Computed properties of VCr5Co4 (P4/mmm)

VCr5Co4 was derived from VFe5Co4 (P4/mmm; itself made from CoFe by substitution) by replacing Fe by Cr.

How was it computed?
VASP relaxed the cell in PBEsol, with PBE PAW potentials (V_sv, Cr_pv, Co), a 500 eV cutoff, Gaussian smearing of 0.1 eV. A copy was also relaxed with the machine-learned potential PET-OMat-S.

Computing times, on virtual CPUs of a shared server
Method | k-points | One run
PBEsol (VASP) | 11×11×2 | 2.7 min on 12 CPUs
PET-OMat-S | n/a | under 1 s on 1 CPU
One run is the wall time to compute the 10-atom cell from scratch, at fixed geometry with those k-points, plus any analysis of its bands, orbitals and charges, which differs between methods.

The density of states is a broadened average over interpolated bands, and can be 20% or more from the value at the Fermi level itself. The spins were started parallel, and another order may lie lower.

Where are the atoms?
The crystal is tetragonal (P4/mmm). Its primitive cell in fractional coordinates:
a, b, c = 2.835, 2.835, 13.955 Å; α, β, γ = 90°, 90°, 90°
V 0.5 0.5 0.5
Cr 0 0 0.8013
Cr 0 0 0
Cr 0 0 0.1987
Cr 0 0 0.3989
Cr 0 0 0.6011
Co 0.5 0.5 0.9005
Co 0.5 0.5 0.0995
Co 0.5 0.5 0.2991
Co 0.5 0.5 0.7009

What does the calculation predict?
Property | Method and value
Formation energy (eV/atom) | PBEsol gives 0.146, PET-OMat-S gives 0.124
Spin moment per atom (μB) | PBEsol gives 1.08
Volume per atom (Å³) | PBEsol gives 11.21, PET-OMat-S gives 11.75
Bulk modulus (GPa) | PET-OMat-S gives 168
Density of states at E_F (states/eV per atom) | PBEsol gives 0.93

It has no band gap in PBEsol, and the states at the Fermi level are mainly Cr d and Co d.

What is known of its stability?
At 0 K, PET-OMat-S finds no imaginary vibration in a supercell of 40 atoms. In PBEsol it is unstable against its elements.